Relaxed structures: Sc4Pd2NiZn

One point defect at a time was put into Sc4Pd2NiZn: Ni vacancy; Sc-on-Zn antisite; Pd vacancy. The perfect cell has 32 atoms. Its lattice was held, and the atoms relaxed.

A neutral Ni vacancy in Sc4Pd2NiZn (R-3m), 32-atom cell, relaxed in r2SCAN:
{"group": "R-3m", "cell": {"a": 9.258, "c": 22.625}, "sites": [["Ni", "9e", 0, 0.5, 0], ["Pd", "6c", 0, 0, 0.246], ["Pd", "18h", 0.0018, 0.5009, 0.2473], ["Sc", "6c", 0, 0, 0.1195], ["Sc", "6c", 0, 0, 0.3711], ["Sc", "18h", 0.0006, 0.5003, 0.8793], ["Sc", "18h", 0.0022, 0.5011, 0.3712], ["Zn", "3b", 0, 0, 0.5], ["Zn", "9d", 0, 0.5, 0.5]]}

A neutral Ni vacancy in Sc4Pd2NiZn (R-3m), 32-atom cell, relaxed in PBEsol:
{"group": "R-3m", "cell": {"a": 9.183, "c": 22.428}, "sites": [["Ni", "9e", 0, 0.5, 0], ["Pd", "6c", 0, 0, 0.2456], ["Pd", "18h", 0.002, 0.501, 0.247], ["Sc", "6c", 0, 0, 0.1191], ["Sc", "6c", 0, 0, 0.371], ["Sc", "18h", 0.0005, 0.5003, 0.8793], ["Sc", "18h", 0.002, 0.501, 0.371], ["Zn", "3b", 0, 0, 0.5], ["Zn", "9d", 0, 0.5, 0.5]]}

A neutral Ni vacancy in Sc4Pd2NiZn (R-3m), 32-atom cell, relaxed in r2SCAN+rVV10:
{"group": "R-3m", "cell": {"a": 9.224, "c": 22.545}, "sites": [["Ni", "9e", 0, 0.5, 0], ["Pd", "6c", 0, 0, 0.2463], ["Pd", "18h", 0.0024, 0.5012, 0.2472], ["Sc", "6c", 0, 0, 0.1194], ["Sc", "6c", 0, 0, 0.3711], ["Sc", "18h", 0.0007, 0.5004, 0.8792], ["Sc", "18h", 0.0015, 0.5008, 0.3712], ["Zn", "3b", 0, 0, 0.5], ["Zn", "9d", 0, 0.5, 0.5]]}

A neutral Sc-on-Zn antisite in Sc4Pd2NiZn (R-3m), 32-atom cell, relaxed in r2SCAN:
{"group": "R-3m", "cell": {"a": 9.258, "c": 22.625}, "sites": [["Ni", "3b", 0, 0, 0.5], ["Ni", "9d", 0, 0.5, 0.5], ["Pd", "6c", 0, 0, 0.2552], ["Pd", "18h", 0.012, 0.506, 0.7443], ["Sc", "3a", 0, 0, 0], ["Sc", "6c", 0, 0, 0.1338], ["Sc", "6c", 0, 0, 0.3809], ["Sc", "18h", 0.005, 0.5025, 0.1296], ["Sc", "18h", 0.0104, 0.5052, 0.382], ["Zn", "9e", 0, 0.5, 0]]}

A neutral Sc-on-Zn antisite in Sc4Pd2NiZn (R-3m), 32-atom cell, relaxed in PBEsol:
{"group": "R-3m", "cell": {"a": 9.183, "c": 22.428}, "sites": [["Ni", "3b", 0, 0, 0.5], ["Ni", "9d", 0, 0.5, 0.5], ["Pd", "6c", 0, 0, 0.2551], ["Pd", "18h", 0.0087, 0.5043, 0.7447], ["Sc", "3a", 0, 0, 0], ["Sc", "6c", 0, 0, 0.1331], ["Sc", "6c", 0, 0, 0.3807], ["Sc", "18h", 0.0039, 0.502, 0.1296], ["Sc", "18h", 0.0091, 0.5045, 0.3818], ["Zn", "9e", 0, 0.5, 0]]}

A neutral Sc-on-Zn antisite in Sc4Pd2NiZn (R-3m), 32-atom cell, relaxed in r2SCAN+rVV10:
{"group": "R-3m", "cell": {"a": 9.224, "c": 22.545}, "sites": [["Ni", "3b", 0, 0, 0.5], ["Ni", "9d", 0, 0.5, 0.5], ["Pd", "6c", 0, 0, 0.2549], ["Pd", "18h", 0.0115, 0.5057, 0.7445], ["Sc", "3a", 0, 0, 0], ["Sc", "6c", 0, 0, 0.1337], ["Sc", "6c", 0, 0, 0.3808], ["Sc", "18h", 0.0049, 0.5025, 0.1295], ["Sc", "18h", 0.0103, 0.5052, 0.3819], ["Zn", "9e", 0, 0.5, 0]]}

A neutral Pd vacancy in Sc4Pd2NiZn (R-3m), 32-atom cell, relaxed in r2SCAN:
{"group": "R3m", "cell": {"a": 9.258, "c": 22.625}, "sites": [["Ni", "3a", 0, 0, 0.9978], ["Ni", "9b", 0.0041, 0.502, 0.9987], ["Pd", "3a", 0, 0, 0.2469], ["Pd", "9b", 0.1674, 0.3347, 0.5814], ["Pd", "9b", 0.1688, 0.3375, 0.087], ["Sc", "3a", 0, 0, 0.1189], ["Sc", "3a", 0, 0, 0.3723], ["Sc", "3a", 0, 0, 0.6328], ["Sc", "3a", 0, 0, 0.877], ["Sc", "9b", 0.0016, 0.5008, 0.3717], ["Sc", "9b", 0.0019, 0.5009, 0.6293], ["Sc", "9b", 0.1689, 0.3378, 0.2128], ["Sc", "9b", 0.1726, 0.3452, 0.4525], ["Zn", "3a", 0, 0, 0.4987], ["Zn", "9b", 0.1694, 0.3388, 0.8341]]}

A neutral Pd vacancy in Sc4Pd2NiZn (R-3m), 32-atom cell, relaxed in PBEsol:
{"group": "R3m", "cell": {"a": 9.183, "c": 22.428}, "sites": [["Ni", "3a", 0, 0, 0.9971], ["Ni", "9b", 0.0042, 0.5021, 0.9988], ["Pd", "3a", 0, 0, 0.2464], ["Pd", "9b", 0.1677, 0.3354, 0.5811], ["Pd", "9b", 0.169, 0.3381, 0.0875], ["Sc", "3a", 0, 0, 0.1186], ["Sc", "3a", 0, 0, 0.3721], ["Sc", "3a", 0, 0, 0.6328], ["Sc", "3a", 0, 0, 0.8766], ["Sc", "9b", 0.0013, 0.5007, 0.3717], ["Sc", "9b", 0.0018, 0.5009, 0.6294], ["Sc", "9b", 0.169, 0.338, 0.213], ["Sc", "9b", 0.173, 0.3459, 0.4525], ["Zn", "3a", 0, 0, 0.4984], ["Zn", "9b", 0.1698, 0.3397, 0.8343]]}

A neutral Pd vacancy in Sc4Pd2NiZn (R-3m), 32-atom cell, relaxed in r2SCAN+rVV10:
{"group": "R3m", "cell": {"a": 9.224, "c": 22.545}, "sites": [["Ni", "3a", 0, 0, 0.9977], ["Ni", "9b", 0.0045, 0.5023, 0.9986], ["Pd", "3a", 0, 0, 0.2469], ["Pd", "9b", 0.1674, 0.3348, 0.5815], ["Pd", "9b", 0.1687, 0.3374, 0.0869], ["Sc", "3a", 0, 0, 0.1189], ["Sc", "3a", 0, 0, 0.3723], ["Sc", "3a", 0, 0, 0.6329], ["Sc", "3a", 0, 0, 0.8767], ["Sc", "9b", 0.0021, 0.501, 0.6293], ["Sc", "9b", 0.0021, 0.5011, 0.3719], ["Sc", "9b", 0.169, 0.338, 0.2127], ["Sc", "9b", 0.1729, 0.3458, 0.4525], ["Zn", "3a", 0, 0, 0.4987], ["Zn", "9b", 0.1696, 0.3393, 0.8343]]}
